HfTi2Fe3Al6 (Imm2)

This crystal was modelled from TiRuAl2 (F-43m) by replacing 33.3% of the Ti by Hf in an ordered pattern, then replacing Ru by Fe.

Method
r2SCAN: meta-GGA DFT (our DFT code), gave the structure
HSE06: hybrid DFT (our DFT code), relaxed for itself
PBEsol: plane-wave DFT (our DFT code), relaxed for itself

Computing times, on virtual CPUs of a shared AMD EPYC server
Method | k-points | One run
r2SCAN (our DFT code) | 6×6×6 | 1.9 min on 1 CPU
PBEsol (our DFT code) | 6×6×6 | 56 s on 1 CPU
MS2 (GPAW) | 6×6×6 | not given
PBEsol0 (VASP) | 3×3×3 | not given
HSE06 (our DFT code) | 4×4×4 | 97 s on 2 CPUs
PBEsol+DMFT (w2dynamics) | 8×8×8 | not given
One run is the wall time to compute the 12-atom cell from scratch, at fixed geometry with those k-points, plus any analysis of its bands, orbitals and charges, which differs between methods. Semilocal runs correct the energies, forces and stresses of HSE06 (our DFT code) for a coarse k-mesh, and a single run's time leaves them out. DMFT's k-points and times are for primitive cells, which can have fewer atoms, and one run covers its bands and all the iterations of its loop.

The properties listed below are for a state with no moment on Fe. The HSE06 k-mesh is coarse, which can put its gap about 0.05 eV off.

Properties
Property | r2SCAN | HSE06 | PBEsol
Band gap (eV) | 0.64 | 0.97 | 0.47
Formation energy (eV/atom) | −0.251 | −0.044 | −0.362
Volume per atom (Å³) | 13.76 | 13.61 | 13.64
Bulk modulus (GPa) | n/a | n/a | 155
Shear modulus (GPa) | n/a | n/a | 60
Debye temperature from elasticity (K) | n/a | n/a | 439

In r2SCAN the gap is indirect; the conduction edge is mainly Fe d. The hybrid PBEsol0 in the program VASP disagrees on the band gap, giving 1.72 eV. Dynamical mean-field theory (PBEsol+DMFT in w2dynamics; U = 6.6 eV and J = 0.82 eV on Fe d; U = 3.7 eV and J = 0.57 eV on Ti d) describes the paramagnet at 600 K. Such results depend on U and J, and a gap is typically 0.6 eV off. The paramagnet is an insulator, whose states are 74% Ti and Fe d just below the gap and 67% just above. It has a gap of about 0.4 eV and no large unscreened d moment.

Stability
At 0 K, r2SCAN finds no imaginary vibration at the zone centre.

Structure
data_HfTi2Fe3Al6
_symmetry_space_group_name_H-M 'Imm2'
_symmetry_Int_Tables_number 44
_cell_length_a 4.265
_cell_length_b 12.791
_cell_length_c 6.051
_cell_angle_alpha 90
_cell_angle_beta 90
_cell_angle_gamma 90
loop_
_atom_site_label
_atom_site_fract_x
_atom_site_fract_y
_atom_site_fract_z
Al1 0 0 0.5036
Al2 0 0.3359 0.4976
Al3 0.5 0 0.2691
Al4 0 0.1716 0.7408
Hf1 0 0 0.9991
Ti1 0 0.3315 0.001
Fe1 0 0.5 0.2364
Fe2 0 0.17 0.2564